BeHg2O3 (Imm2)

BeHg2O3 was derived from BeZn2O3 (Imm2) by replacing Zn by Hg.

Quantum ESPRESSO relaxed the cell in PBEsol, with GBRV 1.5 ultrasoft PBEsol pseudopotentials, cutoffs of 45 Ry for the orbitals and 360 Ry for the density, and Gaussian smearing of 0.02 eV. That geometry also served for the hybrid HSE06 (VASP) and the hybrid PBE0 (VASP). A copy was also relaxed with the machine-learned potential MACE-MPA-0+D3(BJ).

Computing times, on virtual CPUs of a shared Intel Xeon server
Method | k-points | One run
PBEsol (Quantum ESPRESSO) | 9×9×9 | 4.1 min on 2 CPUs
r2SCAN (VASP) | 9×9×9 | not given
PBE0 (VASP) | 5×5×5 | not given
HSE06 (VASP) | 5×5×5 | not given
MACE-MPA-0+D3(BJ) | n/a | under 1 s on 1 CPU
One run is the wall time to compute the 6-atom cell from scratch, at fixed geometry with those k-points, plus any analysis of its bands, orbitals and charges, which differs between methods.

Spin-orbit coupling is left out of the properties listed below, though the crystal holds Hg. PBE0 is a global hybrid on PBE. PBE0 typically makes a semiconductor's gap 0.5 eV too wide.

The crystal is orthorhombic (Imm2). Its primitive cell in extended XYZ format, in Å:
6
Lattice="-3.0515 0 0 0 0 -5.0855 1.5258 -4.9454 -2.5427" pbc="T T T"
Be 0 0 -0.02
O -1.526 0 -4.256
O 0 -1.356 -0.917
O -1.526 -3.589 -3.46
Hg 0 -3.408 -5.143
Hg -1.526 -1.538 -2.601

Be has 4 O at 1.63 to 1.75 Å; Hg has 4 O at 2.22 to 2.28 Å.

Property | Method and value
Band gap (eV) | PBEsol gives 0.00, HSE06 gives 0.49, PBE0 gives 1.12
Formation energy (eV/atom) | PBEsol gives −0.974, MACE-MPA-0+D3(BJ) gives −1.094
Volume per atom (Å³) | PBEsol gives 12.79, MACE-MPA-0+D3(BJ) gives 13.12
Bulk modulus (GPa) | MACE-MPA-0+D3(BJ) gives 117
Highest TO phonon at Γ (cm⁻¹) | MACE-MPA-0+D3(BJ) gives 695

It has no band gap in PBEsol.

At 0 K, PBEsol in the program VASP finds no imaginary vibration at the zone centre.